Crystal record: Cr3BC2 (P63mc)

The starting structure is that of SiC (P63mc), with Si replaced by Cr, and the C on one of its sites replaced by B.

VASP relaxed the atoms and the lattice in PBE, with PBE PAW potentials (B, C, Cr_pv), a 520 eV cutoff, Gaussian smearing of 0.1 eV and 9×9×2 k-points along the computed cell's own vectors. The spins are collinear and spin–orbit coupling is left out, so no moment has an orbital part. An atom's moment is the part within a sphere round it, so the atoms' moments needn't add up to the cell's.

Computing times, on virtual CPUs of a shared Intel Xeon server
Method | k-points | Work | Runs | Total CPU time
PBE (VASP) | 9×9×2 | 1 cell of 12 atoms, relaxed | 6 | 98 min
A total includes any relaxation, mostly from another method's geometry, and further runs for band edges, spin states, other properties or references, whose cells and meshes can differ.

A machine-learned potential finds that the relaxed structure, once disturbed, distorts and gains about 176 meV per atom or more. The atoms moved far, or the cell changed much in shape, as it relaxed. So its bonds may not be those of the starting structure. The PBE formation energy is against the pure elements, each relaxed by the same method, and has no fitted corrections. In a test on known compounds, such values lay typically 0.05 eV per atom from measured enthalpies, and over 0.18 in one case of ten.

The crystal is hexagonal, P63mc (No. 186), with a = 3.378 Å, c = 11.549 Å. These and the sites are of the conventional cell, and the computed one has 12 atoms.

Element | Site | Position | Spin moment in PBE (μB)
B | 2a | 0, 0, 0.3323 | 0.00
C | 2b | 2/3, 1/3, 0.1840 | 0.00
C | 2b | 1/3, 2/3, 0.0261 | 0.00
Cr | 2b | 2/3, 1/3, 0.3632 | 0.00
Cr | 2b | 1/3, 2/3, 0.1941 | 0.00
Cr | 2a | 0, 0, 0.0234 | 0.00

Property | Method and value
Net spin moment of the 12-atom cell | PBE gives 0.00 μB
Formation energy | PBE gives 0.312 eV/atom
Volume | PBE gives 9.51 Å³ per atom

In PBE the state given has no atom with a moment of 0.1 μB or more, and no gap or one of under 0.1 eV. Its spins started with sizes of 3 μB on Cr. The crystal was first relaxed from a start with parallel spins, and two other patterns of signs were then tried at that geometry. Both ended with much the same moments as the first. An order that wasn't tried may lie lower. The relaxation kept the symmetry of the atoms and their starting spins. Any distortions of under 0.02 Å were then averaged out.

As the formation energy is positive, the crystal is unstable against its elements in this method.